Relaxed structures: Si3N4

The amount of C in Si3N4 was varied, by putting it in place of one N atom (site 2 of 2) in cells of 28 and 14 atoms. In each cell the atoms and the lattice relaxed.

C substituting for N (site 2 of 2) in Si3N4 (P63/m), 6.25% C, spin-polarized, relaxed in PBEsol (VASP):
28
Lattice="0 0 5.8587 7.6583 0.0273 0 3.8528 6.6366 0" pbc="T T T"
Si 5.222 1.173 0.731
Si 2.226 1.545 0.727
N 3.828 2.206 0.71
N 6.625 2.223 0.737
Si 4.042 3.93 0.698
N 10.104 4.663 0.72
N 6.288 6.457 0.723
N 5.259 0.22 2.197
N 1.387 1.985 2.197
Si 7.451 2.725 2.197
C 4.897 4.445 2.197
N 7.713 4.441 2.197
Si 9.303 5.117 2.197
Si 6.357 5.514 2.197
Si 5.222 1.173 3.663
Si 2.226 1.545 3.667
N 3.828 2.206 3.684
N 6.625 2.223 3.657
Si 4.042 3.93 3.696
N 10.104 4.663 3.674
N 6.288 6.457 3.671
N 5.269 0.222 5.126
N 1.372 1.991 5.126
Si 7.436 2.726 5.126
N 7.657 4.447 5.126
N 4.861 4.458 5.126
Si 9.258 5.124 5.126
Si 6.265 5.489 5.126

C substituting for N (site 2 of 2) in Si3N4 (P63/m), 12.5% C, spin-polarized, relaxed in PBEsol (VASP):
14
Lattice="0 0 2.9489 7.6814 0.0592 0 3.8917 6.6762 0" pbc="T T T"
Si 5.252 1.2 0.737
Si 2.237 1.556 0.737
N 3.842 2.211 0.737
N 6.651 2.271 0.737
Si 4.044 3.939 0.737
N 10.13 4.715 0.737
N 6.357 6.514 0.737
N 5.304 0.249 2.212
N 1.389 1.996 2.212
Si 7.477 2.776 2.212
C 4.903 4.488 2.212
N 7.735 4.494 2.212
Si 9.326 5.182 2.212
Si 6.364 5.559 2.212
